Computed properties of TaV3Co4Ge4 (Cm)

This crystal was built from VCoGe (Pnma) by replacing 25% of the V by W in an ordered pattern, then replacing W by Ta, then rearranging the Ta and V atoms into a pattern of space group Cm.

How was it computed?
Our DFT code relaxed the cell in r2SCAN, with our DFT code's soft PAW datasets, plane waves to 500 eV, Gaussian smearing of 0.1 eV. That geometry also served for the hybrid HSE06 (our DFT code).

Computing times, on virtual CPUs of a shared AMD EPYC server
Method | k-points | One run
r2SCAN (our DFT code) | 6×6×6 | 3.7 min on 6 CPUs
r2SCAN (VASP) | 6×6×6 | not given
HSE06 (our DFT code) | 6×6×6 | 6.3 min on 16 CPUs
HSE12 (our DFT code) | 6×6×6 | 5.1 min on 16 CPUs
One run is the wall time to compute the 24-atom cell from scratch, at fixed geometry with those k-points, plus any analysis of its bands, orbitals and charges, which differs between methods.

The properties listed below are for a state with no moment on Co. HSE06 tends to make a metal's bands too wide and its moments too large, so a GGA is often nearer to measurement. The density of states is a broadened average over interpolated bands, and can be 20% or more from the value at the Fermi level itself.

What does the calculation predict?
Property | Method and value
Formation energy (eV/atom) | r2SCAN gives −0.274
Volume per atom (Å³) | r2SCAN gives 12.91
Density of states within 0.4 eV of E_F (states/eV per atom) | r2SCAN gives 0.71, HSE06 gives 0.31

It has no band gap in r2SCAN, and the states at the Fermi level are mainly V d and Co d. It has none in HSE06 or HSE12 either. PBEsol in our DFT code disagrees on the formation energy, giving −0.404 eV/atom.

What is known of its stability?
At 0 K, the machine-learned potential MACE-MPA-0 finds no imaginary vibration at the zone centre. In r2SCAN another ordering, of space group Pm, lies 3 meV/atom lower.

Where are the atoms?
The crystal is monoclinic, Cm (No. 8), with a = 12.196 Å, b = 7.312 Å, c = 9.243 Å, β = 131.3°. Its sites are Ta 2a (0.9499, 0, 0.680), 2a (0.2676, 0, 0.814); V 2a (0.4554, 0, 0.690), 4b (0.2928, 0.252, 0.315), 4b (0.4791, 0.254, 0.188), 2a (0.7711, 0, 0.821); Co 2a (0.5843, 0, 0.056), 2a (0.0882, 0, 0.067), 4b (0.1636, 0.250, 0.940), 4b (0.2253, 0.254, 0.563), 2a (0.0248, 0, 0.442), 2a (0.5262, 0, 0.438); Ge 2a (0.6745, 0, 0.366), 2a (0.1864, 0, 0.385), 4b (0.0624, 0.259, 0.617), 4b (0.4472, 0.253, 0.886), 2a (0.8055, 0, 0.124), 2a (0.3070, 0, 0.130).